Relaxed structures: Y2NiIn

Films of Y2NiIn with (110) faces were cut to different thicknesses. Each has the bulk's composition, and bare surfaces. Indices refer to the conventional cell of the ordered crystal (P4/mmm). The in-plane lattice was held at the bulk's, and all atoms relaxed.

Y2NiIn (P4/mmm), relaxed in r2SCAN:
{"group": "P4/mmm", "cell": {"a": 3.422, "c": 7.828}, "sites": [["In", "1d", 0.5, 0.5, 0.5], ["Ni", "1c", 0.5, 0.5, 0], ["Y", "2g", 0, 0, 0.2084]]}

Y2NiIn (P4/mmm), relaxed in PBEsol:
{"group": "P4/mmm", "cell": {"a": 3.381, "c": 7.746}, "sites": [["In", "1d", 0.5, 0.5, 0.5], ["Ni", "1c", 0.5, 0.5, 0], ["Y", "2g", 0, 0, 0.2087]]}

The (110) surface of Y2NiIn (P4/mmm), 4.8 Å film, relaxed in r2SCAN:
8
Lattice="7.828 0 0 0 4.839 0 0 0 15.3905" pbc="T T F"
Y 1.725 2.419 6.4
Y 6.103 2.419 6.4
In 3.914 0 6.613
Ni 0 0 7.086
Ni 0 2.419 8.304
In 3.914 2.419 8.778
Y 1.725 0 8.99
Y 6.103 0 8.99

The (110) surface of Y2NiIn (P4/mmm), 4.8 Å film, relaxed in PBEsol:
8
Lattice="7.7462 0 0 0 4.7812 0 0 0 15.3905" pbc="T T F"
Y 1.699 2.391 6.416
Y 6.047 2.391 6.416
In 3.873 0 6.624
Ni 0 0 7.054
Ni 0 2.391 8.336
In 3.873 2.391 8.766
Y 1.699 0 8.975
Y 6.047 0 8.975

The (110) surface of Y2NiIn (P4/mmm), 7.2 Å film, relaxed in r2SCAN:
12
Lattice="7.828 0 0 0 4.839 0 0 0 17.7809" pbc="T T F"
Y 1.706 2.419 6.432
Y 6.122 2.419 6.432
In 3.914 0 6.476
Ni 0 0 6.832
Y 1.682 0 8.89
Y 6.146 0 8.89
Ni 0 2.419 8.89
In 3.914 2.419 8.89
Ni 0 0 10.949
In 3.914 0 11.305
Y 1.706 2.419 11.349
Y 6.122 2.419 11.349

The (110) surface of Y2NiIn (P4/mmm), 7.2 Å film, relaxed in PBEsol:
12
Lattice="7.7462 0 0 0 4.7812 0 0 0 17.7809" pbc="T T F"
In 3.873 0 6.519
Y 1.679 2.391 6.462
Y 6.068 2.391 6.462
Ni 0 0 6.845
Y 1.666 0 8.89
Y 6.08 0 8.89
Ni 0 2.391 8.89
In 3.873 2.391 8.89
Ni 0 0 10.936
In 3.873 0 11.261
Y 1.679 2.391 11.319
Y 6.068 2.391 11.319

The (110) surface of Y2NiIn (P4/mmm), 9.6 Å film, relaxed in r2SCAN:
16
Lattice="7.828 0 0 0 4.839 0 0 0 20.1714" pbc="T T F"
Y 1.703 2.419 6.356
Y 6.125 2.419 6.356
In 3.914 0 6.508
Ni 0 0 6.842
Ni 0 2.419 8.493
In 3.914 2.419 8.76
Y 1.66 0 8.889
Y 6.168 0 8.889
Y 1.66 2.419 11.282
Y 6.168 2.419 11.282
In 3.914 0 11.411
Ni 0 0 11.679
Ni 0 2.419 13.329
In 3.914 2.419 13.663
Y 1.703 0 13.815
Y 6.125 0 13.815

The (110) surface of Y2NiIn (P4/mmm), 9.6 Å film, relaxed in PBEsol:
16
Lattice="7.7462 0 0 0 4.7812 0 0 0 20.1714" pbc="T T F"
Y 1.682 2.391 6.4
Y 6.064 2.391 6.4
In 3.873 0 6.556
Ni 0 0 6.869
Ni 0 2.391 8.525
In 3.873 2.391 8.783
Y 1.644 0 8.906
Y 6.102 0 8.906
Y 1.644 2.391 11.266
Y 6.102 2.391 11.266
In 3.873 0 11.388
Ni 0 0 11.646
Ni 0 2.391 13.302
In 3.873 2.391 13.615
Y 1.682 0 13.771
Y 6.064 0 13.771

The (110) surface of Y2NiIn (P4/mmm), 12.0 Å film, relaxed in r2SCAN:
20
Lattice="7.828 0 0 0 4.839 0 0 0 22.5618" pbc="T T F"
Y 1.7 2.419 6.389
Y 6.128 2.419 6.389
In 3.914 0 6.486
Ni 0 0 6.818
Ni 0 2.419 8.625
In 3.914 2.419 8.82
Y 1.659 0 8.88
Y 6.169 0 8.88
Ni 0 0 11.281
In 3.914 0 11.281
Y 1.646 2.419 11.281
Y 6.182 2.419 11.281
Y 1.659 0 13.681
Y 6.169 0 13.681
In 3.914 2.419 13.742
Ni 0 2.419 13.937
Ni 0 0 15.744
In 3.914 0 16.076
Y 1.7 2.419 16.173
Y 6.128 2.419 16.173

The (110) surface of Y2NiIn (P4/mmm), 12.0 Å film, relaxed in PBEsol:
20
Lattice="7.7462 0 0 0 4.7812 0 0 0 22.5618" pbc="T T F"
Y 1.676 2.391 6.443
Y 6.07 2.391 6.443
In 3.873 0 6.558
Ni 0 0 6.859
Ni 0 2.391 8.647
Y 1.643 0 8.911
Y 6.103 0 8.911
In 3.873 2.391 8.856
Ni 0 0 11.281
In 3.873 0 11.281
Y 1.626 2.391 11.281
Y 6.12 2.391 11.281
Y 1.643 0 13.651
Y 6.103 0 13.651
In 3.873 2.391 13.705
Ni 0 2.391 13.914
Ni 0 0 15.703
In 3.873 0 16.003
Y 1.676 2.391 16.119
Y 6.07 2.391 16.119
